Relaxed structures: Na4MoN2O2

In Na4MoN2O2, a fraction x of the O atoms was replaced by S. Every composition used one cell of 18 atoms with 4 of these sites, and the atoms and the lattice relaxed.

Na4MoN2O2 (P-1), relaxed in HSE06 (VASP):
{"group": "P-1", "cell": {"a": 5.85, "b": 5.884, "c": 8.877, "alpha": 83.02, "beta": 71.63, "gamma": 68.93}, "sites": [["Mo", "2i", 0.3419, 0.7201, 0.7621], ["N", "2i", 0.2057, 0.9604, 0.6397], ["N", "2i", 0.3461, 0.4544, 0.353], ["Na", "2i", 0.0204, 0.2601, 0.4438], ["Na", "2i", 0.1124, 0.7209, 0.1827], ["Na", "2i", 0.2596, 0.2374, 0.015], ["Na", "2i", 0.4433, 0.2428, 0.5976], ["O", "2i", 0.1425, 0.5178, 0.8145], ["O", "2i", 0.3495, 0.8415, 0.9442]]}

Na4MoN2O2 (P-1), relaxed in PBEsol (Quantum ESPRESSO):
{"group": "P-1", "cell": {"a": 5.844, "b": 5.869, "c": 8.845, "alpha": 82.95, "beta": 71.72, "gamma": 69.14}, "sites": [["Mo", "2i", 0.3407, 0.7198, 0.7629], ["N", "2i", 0.2052, 0.9622, 0.6379], ["N", "2i", 0.3451, 0.4564, 0.3533], ["Na", "2i", 0.0214, 0.2603, 0.4426], ["Na", "2i", 0.1122, 0.7239, 0.1841], ["Na", "2i", 0.259, 0.2389, 0.0162], ["Na", "2i", 0.446, 0.2419, 0.5977], ["O", "2i", 0.1401, 0.517, 0.8148], ["O", "2i", 0.3485, 0.8434, 0.9452]]}

Na4MoN2O2 (P-1), relaxed in r2SCAN (VASP):
{"group": "P-1", "cell": {"a": 5.84, "b": 5.866, "c": 8.796, "alpha": 82.79, "beta": 71.71, "gamma": 68.8}, "sites": [["Mo", "2i", 0.3408, 0.7198, 0.7626], ["N", "2i", 0.2045, 0.9631, 0.6371], ["N", "2i", 0.3444, 0.4564, 0.3544], ["Na", "2i", 0.021, 0.2618, 0.4413], ["Na", "2i", 0.1103, 0.7208, 0.1835], ["Na", "2i", 0.2594, 0.2376, 0.0166], ["Na", "2i", 0.4455, 0.2406, 0.5995], ["O", "2i", 0.1398, 0.5158, 0.8138], ["O", "2i", 0.3477, 0.8432, 0.9473]]}

Na8Mo2N4SO3 (P1), relaxed in PBEsol (Quantum ESPRESSO):
18
Lattice="6.1399 0.1691 -0.2056 2.3836 5.6974 -0.1311 2.6636 0.103 8.3171" pbc="T T T"
O 4.614 0.856 0.269
Na 2.308 1.334 0.514
Na 2.797 4.236 1.224
O 6.69 2.895 1.431
Mo 5.292 1.684 1.785
N 3.947 2.523 2.64
N 5.968 0.406 2.866
Na 6.396 4.51 3.099
Na 1.859 1.616 3.675
Na 3.241 4.258 4.422
Na 4.831 1.386 4.727
N 5.311 5.609 5.013
N 7.24 3.48 5.185
Mo 6.041 4.406 6.118
Na 8.134 1.649 6.581
S 4.34 2.977 6.767
O 6.713 5.167 7.674
Na 8.822 4.562 8.04

Na4MoN2SO (P1), relaxed in PBEsol (Quantum ESPRESSO):
18
Lattice="6.1258 0.1934 0.0246 2.4019 5.829 0.1889 2.9863 0.4758 8.9334" pbc="T T T"
O 4.495 1.144 0.795
S 7.065 3.113 1.729
Na 3.226 4.452 2.065
Mo 5.271 1.763 2.373
N 5.941 0.455 3.389
N 4.18 2.721 3.398
Na 6.436 4.737 3.7
Na 1.948 1.641 4.089
Na 9.311 4.581 5.157
Na 4.894 1.565 5.454
N 5.354 5.691 5.537
N 7.142 3.423 5.765
Mo 5.953 4.43 6.62
O 4.477 3.401 7.154
Na 8.541 2.786 7.893
S 7.053 5.441 8.429
Na 9.873 5.485 8.781
Na 5.451 2.131 8.928

Na4MoN2SO (P1), relaxed in r2SCAN (VASP):
18
Lattice="6.128 0.2037 0.0227 2.4128 5.8198 0.1783 2.9858 0.4653 8.9157" pbc="T T T"
O 4.499 1.147 0.777
S 7.088 3.102 1.723
Na 3.224 4.443 2.062
Mo 5.272 1.763 2.371
N 5.93 0.457 3.393
N 4.189 2.729 3.394
Na 6.445 4.728 3.685
Na 1.962 1.645 4.07
Na 9.317 4.586 5.155
Na 4.888 1.573 5.445
N 5.363 5.689 5.514
N 7.147 3.422 5.739
Mo 5.959 4.426 6.595
O 4.472 3.39 7.12
Na 8.572 2.729 7.854
S 7.056 5.439 8.418
Na 9.869 5.46 8.767
Na 5.474 2.137 8.883

Na8Mo2N4S3O (P1), relaxed in PBEsol (Quantum ESPRESSO):
18
Lattice="6.4129 0.5168 -0.0921 2.8054 6.1226 0.0749 2.9614 0.5272 8.9392" pbc="T T T"
Na 2.698 1.759 0.478
O 4.878 1.233 0.632
S 7.191 3.576 1.719
Na 3.387 4.674 1.837
Mo 5.519 1.993 2.201
N 4.206 2.772 3.106
N 6.234 0.749 3.276
Na 7.049 5.411 3.593
Na 8.383 2.396 4.011
Na 3.616 4.646 4.905
Na 5.017 1.652 5.201
N 5.837 6.235 5.448
N 7.832 4.201 5.651
Mo 6.549 5.027 6.527
S 4.872 3.521 7.113
Na 8.903 2.639 7.574
S 7.368 6.12 8.401
Na 10.077 5.894 8.627

Na8Mo2N4S3O (P1), relaxed in r2SCAN (VASP):
18
Lattice="6.4204 0.5094 -0.0788 2.8025 6.1112 0.0661 2.9853 0.5007 8.9711" pbc="T T T"
Na 2.696 1.748 0.412
O 4.867 1.251 0.641
S 7.249 3.551 1.748
Na 3.374 4.637 1.853
Mo 5.534 1.99 2.224
N 4.245 2.784 3.146
N 6.233 0.732 3.289
Na 7.066 5.393 3.612
Na 8.42 2.375 4.027
Na 10.038 5.144 4.833
Na 5.027 1.643 5.213
N 5.865 6.227 5.477
N 7.828 4.169 5.645
Mo 6.56 4.994 6.537
S 4.848 3.508 7.115
Na 8.938 2.571 7.61
S 7.398 6.033 8.452
Na 10.11 5.852 8.71

Na4MoN2S2 (P-1), relaxed in PBEsol (Quantum ESPRESSO):
{"group": "P-1", "cell": {"a": 6.472, "b": 6.654, "c": 9.983, "alpha": 77.49, "beta": 72.55, "gamma": 62.09}, "sites": [["Mo", "2i", 0.1931, 0.723, 0.7194], ["N", "2i", 0.1373, 0.5676, 0.6239], ["N", "2i", 0.2144, 0.9615, 0.6071], ["Na", "2i", 0.0485, 0.2605, 0.8019], ["Na", "2i", 0.2227, 0.8164, 0.4033], ["Na", "2i", 0.2587, 0.2817, 0.4562], ["Na", "2i", 0.4933, 0.2429, 0.0247], ["S", "2i", 0.1185, 0.1397, 0.0862], ["S", "2i", 0.4372, 0.5012, 0.2178]]}

Na4MoN2S2 (P-1), relaxed in r2SCAN (VASP):
{"group": "P-1", "cell": {"a": 6.523, "b": 6.66, "c": 9.973, "alpha": 77.48, "beta": 72.29, "gamma": 62.09}, "sites": [["Mo", "2i", 0.1919, 0.7229, 0.719], ["N", "2i", 0.1397, 0.5659, 0.6231], ["N", "2i", 0.2081, 0.9632, 0.6072], ["Na", "2i", 0.0429, 0.2597, 0.8029], ["Na", "2i", 0.2238, 0.8146, 0.4032], ["Na", "2i", 0.2539, 0.2821, 0.4575], ["Na", "2i", 0.4958, 0.2421, 0.0214], ["S", "2i", 0.1217, 0.1427, 0.0844], ["S", "2i", 0.4376, 0.4956, 0.2188]]}
